Relaxed structures: Li3TaO4

In Li3TaO4, one Li atom in 12 was replaced by Mg or Zn. All runs used one cell of 32 atoms, in which the atoms and the lattice relaxed.

Mg substituting for Li in Li3TaO4 (I-43m), 1 in 12, spin-polarized, relaxed in r2SCAN (VASP):
32
Lattice="-4.2429 4.1387 4.2462 4.2497 -4.1355 4.2497 4.2462 4.1387 -4.2429" pbc="T T T"
O 3.192 3.123 -1.176
Li 3.343 1.033 -1.04
O 1.077 5.26 -0.988
O 0.98 0.988 -0.915
Li 3.251 3.121 0.809
O -0.915 0.988 0.98
Li 5.066 1.018 1.006
O 0.973 7.307 0.973
Li 3.355 -1.033 1.078
O 3.093 1.036 1.056
O 1.066 3.042 1.066
O 5.301 3.109 1.142
Mg 1.054 5.077 1.054
O -0.988 5.26 1.077
Ta 7.267 -1.093 1.179
Ta 1.22 1.144 1.22
O 3.146 5.154 1.172
O 1.056 1.036 3.093
O 1.172 5.154 3.146
Ta 3.117 5.238 3.117
O 3.209 -1.115 3.209
Li 5.253 -0.922 3.181
Li 3.244 0.882 3.244
O -1.176 3.123 3.192
Li -1.04 1.033 3.343
Li 0.809 3.121 3.251
O 3.338 3.104 3.338
Li 1.078 -1.033 3.355
Li 1.006 1.018 5.066
Li 3.181 -0.922 5.253
O 1.142 3.109 5.301
Ta 1.179 -1.093 7.267

Mg substituting for Li in Li3TaO4 (I-43m), 1 in 12, spin-polarized, relaxed in PBEsol (VASP):
32
Lattice="-4.2279 4.1568 4.2309 4.2332 -4.1539 4.2332 4.2309 4.1568 -4.2279" pbc="T T T"
O 3.178 3.133 -1.156
O 0.972 0.97 -0.954
Li 3.333 1.031 -1.014
O 1.055 5.282 -0.998
Li 3.223 3.116 0.856
Li 3.359 -1.016 1.047
O -0.954 0.97 0.972
Li 5.075 1.02 1.023
Mg 1.048 5.079 1.048
O 0.968 7.318 0.968
O 3.077 1.031 1.053
O 1.051 3.047 1.051
O 5.282 3.121 1.148
O -0.998 5.282 1.055
Ta 7.265 -1.11 1.187
Ta 1.184 1.132 1.184
O 3.136 5.183 1.164
Ta 3.099 -3.009 3.099
O 1.053 1.031 3.077
O 1.164 5.183 3.136
O 3.198 -1.114 3.198
Li 5.254 -0.908 3.165
Li 3.192 0.89 3.192
O -1.156 3.133 3.178
Li 0.856 3.116 3.223
Li -1.014 1.031 3.333
O 3.304 3.192 3.304
Li 1.047 -1.016 3.359
Li 1.023 1.02 5.075
Li 3.165 -0.908 5.254
O 1.148 3.121 5.282
Ta 1.187 -1.11 7.265

Zn substituting for Li in Li3TaO4 (I-43m), 1 in 12, spin-polarized, relaxed in r2SCAN (VASP):
32
Lattice="-4.2005 4.2594 4.2011 4.1877 -4.2587 4.1877 4.2011 4.2594 -4.2005" pbc="T T T"
O 3.169 5.154 -3.149
O 3.15 3.193 -1.143
Li 3.299 1.034 -0.979
O 1.032 5.43 -0.996
O 0.949 -0.936 0.949
Li 3.184 3.199 0.872
Li 3.288 -1.032 1.039
Li 5.041 1.029 0.95
O 3.03 1.062 1.037
O 1.019 3.104 1.019
O -0.996 5.43 1.032
Ta 1.116 1.192 1.116
O 5.233 3.177 1.115
Zn 1.086 5.148 1.086
Ta 7.184 -1.188 1.173
O 3.143 5.309 1.152
O 1.037 1.062 3.03
Ta 3.134 -3.025 3.134
Li 5.203 -0.828 3.135
Li 3.107 0.905 3.107
O -1.143 3.193 3.15
O 1.152 5.309 3.143
O 3.168 -1.141 3.168
Li 0.872 3.199 3.184
O -3.149 5.154 3.169
Li 1.039 -1.032 3.288
Li -0.979 1.034 3.299
O 3.269 3.32 3.269
Li 0.95 1.029 5.041
Li 3.135 -0.828 5.203
O 1.115 3.177 5.233
Ta 1.173 -1.188 7.184

Zn substituting for Li in Li3TaO4 (I-43m), 1 in 12, spin-polarized, relaxed in PBEsol (VASP):
32
Lattice="-4.1974 4.2525 4.1996 4.1916 -4.2502 4.1916 4.1996 4.2525 -4.1974" pbc="T T T"
O 3.177 5.16 -3.158
O 3.155 3.192 -1.141
Li 3.297 1.037 -0.979
O 1.033 5.423 -0.995
Li 3.19 3.191 0.882
Li 3.287 -1.031 1.034
O 0.951 -0.927 0.951
Li 5.049 1.029 0.963
O 3.037 1.06 1.042
O 1.019 3.094 1.019
O -0.995 5.423 1.033
Ta 1.121 1.184 1.121
O 5.235 3.179 1.124
Zn 1.08 5.13 1.08
Ta 7.197 -1.175 1.174
O 3.138 5.301 1.155
O 1.042 1.06 3.037
Ta 3.13 -3.027 3.13
Li 5.212 -0.847 3.132
Li 3.112 0.901 3.112
O 1.155 5.301 3.138
O 3.175 -1.143 3.175
O -1.141 3.192 3.155
Li 0.882 3.191 3.19
O -3.158 5.16 3.177
Li 1.034 -1.031 3.287
Li -0.979 1.037 3.297
O 3.271 3.322 3.271
Li 0.963 1.029 5.049
Li 3.132 -0.847 5.212
O 1.124 3.179 5.235
Ta 1.174 -1.175 7.197
